Cubic Mo4Ag3O12 from first principles

This crystal was built from Mo4Cu3O12 (Im-3) by replacing Cu by Ag.

Method
r2SCAN: meta-GGA DFT (VASP), gave the structure
HSE06: hybrid DFT (VASP), at the r2SCAN geometry
SevenNet-0: machine-learned potential, relaxed for itself

Computing times, on virtual CPUs of a shared Intel Xeon server
Method | k-points | One run
r2SCAN (VASP) | 6×6×6 | not given
r2SCAN (GPAW) | 6×6×6 | 22 min on 8 CPUs
HSE06 (VASP) | 6×6×6 | not given
SevenNet-0 | n/a | under 1 s on 1 CPU
PBEsol+DMFT (w2dynamics) | 6×6×6 | not given
One run is the wall time to compute the 19-atom cell from scratch, at fixed geometry with those k-points, plus any analysis of its bands, orbitals and charges, which differs between methods. HSE06 (VASP) takes its exact exchange from every second k-point along each axis. DMFT's k-points and times are for primitive cells, which can have fewer atoms, and one run covers its bands and all the iterations of its loop.

A machine-learned potential finds that this structure, once disturbed, distorts and gains at least 14 meV per atom. HSE06 tends to make a metal's bands too wide and its moments too large, so a GGA is often nearer to measurement. The density of states is a broadened average over interpolated bands, and can be 20% or more from the value at the Fermi level itself.

Structure
Cubic, Im-3 (No. 204), with a = 7.698 Å
O 24g (0, 0.273, 0.227)
Ag 6b (0, 0, 1/2)
Mo 8c (1/4, 1/4, 1/4)

Properties
Property | Method and value
Formation energy (eV/atom) | r2SCAN gives −1.682
Volume per atom (Å³) | r2SCAN gives 12.00, SevenNet-0 gives 12.66
Density of states within 0.4 eV of E_F (states/eV per atom) | r2SCAN gives 0.22, HSE06 gives 0.18

It has no band gap in r2SCAN, and the states at the Fermi level are mainly Mo d. It has none in HSE06 either. Dynamical mean-field theory (PBEsol+DMFT in w2dynamics; U = 3.7 eV and J = 0.53 eV on Mo d; a static U of 8 eV on O p) describes the paramagnet at 600 K. Such results depend on U and J, and some true Mott insulators stay metals. The paramagnet is a Fermi liquid. It has a mass enhancement of 1.1 and no large unscreened d moment.

Stability
At 0 K, SevenNet-0 finds it unstable, with imaginary vibration at the zone centre (down to 369i cm⁻¹).